Relaxed structures: TaNb2P3

Hydrostatic pressure was applied to TaNb2P3. The atoms and the lattice relaxed at each pressure.

TaNb2P3 (I4/mmm), at 4 GPa, relaxed in PBEsol (GPAW):
{"group": "I4/mmm", "cell": {"a": 3.526, "c": 14.977}, "sites": [["Nb", "4e", 0, 0, 0.1704], ["P", "2a", 0, 0, 0], ["P", "4e", 0, 0, 0.335], ["Ta", "2b", 0, 0, 0.5]]}

TaNb2P3 (I4/mmm), at 8 GPa, relaxed in PBEsol (GPAW):
{"group": "I4/mmm", "cell": {"a": 3.504, "c": 14.874}, "sites": [["Nb", "4e", 0, 0, 0.1693], ["P", "2a", 0, 0, 0], ["P", "4e", 0, 0, 0.3345], ["Ta", "2b", 0, 0, 0.5]]}

TaNb2P3 (I4/mmm), at 12 GPa, relaxed in PBEsol (GPAW):
{"group": "I4/mmm", "cell": {"a": 3.484, "c": 14.784}, "sites": [["Nb", "4e", 0, 0, 0.1687], ["P", "2a", 0, 0, 0], ["P", "4e", 0, 0, 0.3341], ["Ta", "2b", 0, 0, 0.5]]}
